C6H4F4Br2N2 (P-1)

C6H4F4Br2N2 was modelled from C6H4F4I2N2 (P-1) by replacing I by Br.

How was it computed?
VASP relaxed the cell in HSE06+D3, with PBE PAW potentials (H, C, N, F, Br), a 520 eV cutoff, Gaussian smearing of 0.02 eV, 25% exact exchange screened at 0.2 1/Å, and energies, forces and stresses corrected to twice the k-points along each axis by r2SCAN's change. A copy was also relaxed with r2SCAN+D3(BJ) (our DFT code).

Computing times, on virtual CPUs of a shared AMD EPYC server
Method | k-points | One run
HSE06+D3 (VASP) | 3×3×2 | not given
r2SCAN+D3(BJ) (our DFT code) | 4×4×3 | 55 s on 1 CPU
r2SCAN+rVV10 (VASP) | 4×4×3 | not given
mTASK (VASP) | 4×4×3 | not given
DD-r2SCANH (VASP) | 2×2×2 | not given
HSE06+BSE (VASP) | 5×4×4 | not given
One run is the wall time to compute the 18-atom cell from scratch, at fixed geometry with those k-points, plus any analysis of its bands, orbitals and charges, which differs between methods. One run of DD-r2SCANH (VASP) leaves out the run for its permittivity. Semilocal runs correct the energies, forces and stresses of HSE06+D3 (VASP) for a coarse k-mesh, and a single run's time leaves them out. The time of a method with +BSE in its name includes its semilocal bands and screening, but not the run whose gap it borrows.

The formation energy's elemental references include the Br2 molecule and diamond-cubic C. HSE06+D3 (VASP): In tests on layered crystals, this functional mostly had a layer's own lattice within 1%, but put the layers 2 to 3% too far apart. The HSE06+D3 k-mesh is coarse, which can put its gap about 0.05 eV off.

Where are the atoms?
The crystal is triclinic (P-1). Its primitive cell in fractional coordinates:
a, b, c = 5.996, 6.123, 7.554 Å; α, β, γ = 105.49°, 107.32°, 95.75°
H 0.3587 0.8554 0.5026
H 0.6413 0.1446 0.4974
H 0.7777 0.4046 0.331
H 0.2223 0.5954 0.669
C 0.0117 0.8852 0.0229
C 0.9883 0.1148 0.9771
C 0.4237 0.6963 0.5009
C 0.5763 0.3037 0.4991
C 0.653 0.4489 0.407
C 0.347 0.5511 0.593
N 0.5774 0.6457 0.4079
N 0.4226 0.3543 0.5921
F 0.2411 0.8929 0.1211
F 0.7589 0.1071 0.8789
F 0.946 0.7111 0.8536
F 0.054 0.2889 0.1464
Br 0.8176 0.8253 0.1733
Br 0.1824 0.1747 0.8267

What does the calculation predict?
Property | HSE06+D3 | r2SCAN+D3(BJ)
Band gap (eV) | 4.78 | 3.46
Formation energy (eV/atom) | n/a | −0.528
Volume per atom (Å³) | 13.90 | 13.32

In HSE06+D3 the gap is indirect. The hybrid DD-r2SCANH in the program VASP disagrees on the band gap, giving 7.12 eV. Local-orbital rev-vdW-DF2 in the program CP2K has no result, as its relaxation didn't settle in 14 steps. The machine-learned potential SevenNet-0+D3(BJ) has no result, as it relaxes the crystal to another structure. Excitons were added by the Bethe-Salpeter equation (HSE06+BSE, in VASP), on PBEsol bands moved rigidly to the gap of HSE06+D3. In tests, such excitons' binding energies lay up to 35% above those of published calculations. The ions are held still. In a polar crystal their screening weakens the real binding, at times severalfold if it is well under 1 eV. HSE06's gap is often 1 to 3 eV too narrow in a wide-gap crystal, and about 1 eV in a thin film, which puts the excitons too low by as much, and an index up to 15% too high. In HSE06+BSE, the lowest direct exciton's binding energy is 3.03 eV and the lowest bright exciton's energy is 3.94 eV. The binding energy counts from the smallest direct gap, and that exciton is dark or weak.

What is known of its stability?
At 0 K, rVV10 in our DFT code finds no imaginary vibration at the zone centre.